Relaxed structures: Zr2CO

One point defect at a time was put into Zr2CO: Zr vacancy (next to 4 C and 2 O); O interstitial. The perfect cell has 32 atoms. Its lattice was held, and the atoms relaxed.

Zr2CO (P4/mmm), relaxed in r2SCAN (VASP):
{"group": "P4/mmm", "cell": {"a": 3.287, "c": 4.632}, "sites": [["C", "1a", 0, 0, 0], ["O", "1d", 0.5, 0.5, 0.5], ["Zr", "1b", 0, 0, 0.5], ["Zr", "1c", 0.5, 0.5, 0]]}

A neutral Zr vacancy (next to 4 C and 2 O) in Zr2CO (P4/mmm), 32-atom cell, relaxed in r2SCAN (VASP):
{"group": "I4/mmm", "cell": {"a": 9.297, "c": 9.264}, "sites": [["C", "8i", 0, 0.2587, 0], ["C", "8j", 0, 0.2495, 0.5], ["O", "4d", 0, 0.5, 0.25], ["O", "4e", 0, 0, 0.2541], ["O", "8f", 0.25, 0.25, 0.25], ["Zr", "2b", 0, 0, 0.5], ["Zr", "4c", 0, 0.5, 0], ["Zr", "8h", 0.2469, 0.2469, 0], ["Zr", "16n", 0, 0.2422, 0.2464]]}

A neutral Zr vacancy (next to 4 C and 2 O) in Zr2CO (P4/mmm), 32-atom cell, relaxed in PBEsol (VASP):
{"group": "I4/mmm", "cell": {"a": 9.219, "c": 9.196}, "sites": [["C", "8i", 0, 0.2572, 0], ["C", "8j", 0, 0.2495, 0.5], ["O", "4d", 0, 0.5, 0.25], ["O", "4e", 0, 0, 0.2532], ["O", "8f", 0.25, 0.25, 0.25], ["Zr", "2b", 0, 0, 0.5], ["Zr", "4c", 0, 0.5, 0], ["Zr", "8h", 0.2473, 0.2473, 0], ["Zr", "16n", 0, 0.2432, 0.2468]]}

A neutral O interstitial in Zr2CO (P4/mmm), 32-atom cell, relaxed in r2SCAN (VASP):
{"group": "Fmm2", "cell": {"a": 13.148, "b": 13.148, "c": 9.264}, "sites": [["C", "8d", 0.1235, 0, 0.1166], ["C", "8d", 0.1364, 0, 0.6052], ["C", "16e", 0.1227, 0.2485, 0.6251], ["O", "4a", 0, 0, 0.7805], ["O", "8c", 0, 0.1259, 0.3805], ["O", "8c", 0, 0.1596, 0.8859], ["O", "16e", 0.247, 0.1227, 0.874], ["Zr", "8c", 0, 0.1232, 0.6347], ["Zr", "8c", 0, 0.1274, 0.1201], ["Zr", "8d", 0.1222, 0, 0.3681], ["Zr", "8d", 0.1375, 0, 0.875], ["Zr", "16e", 0.1298, 0.2434, 0.3761], ["Zr", "16e", 0.2489, 0.1251, 0.1241]]}

A neutral O interstitial in Zr2CO (P4/mmm), 32-atom cell, relaxed in PBEsol (VASP):
{"group": "Fmm2", "cell": {"a": 13.038, "b": 13.038, "c": 9.196}, "sites": [["C", "8d", 0.1236, 0, 0.1184], ["C", "8d", 0.1363, 0, 0.6065], ["C", "16e", 0.1229, 0.2488, 0.6251], ["O", "4a", 0, 0, 0.7768], ["O", "8c", 0, 0.1259, 0.3801], ["O", "8c", 0, 0.1575, 0.8858], ["O", "16e", 0.2474, 0.1229, 0.8739], ["Zr", "8c", 0, 0.1238, 0.6328], ["Zr", "8c", 0, 0.1271, 0.1206], ["Zr", "8d", 0.1226, 0, 0.3691], ["Zr", "8d", 0.137, 0, 0.8751], ["Zr", "16e", 0.1296, 0.2439, 0.3761], ["Zr", "16e", 0.2488, 0.1251, 0.124]]}
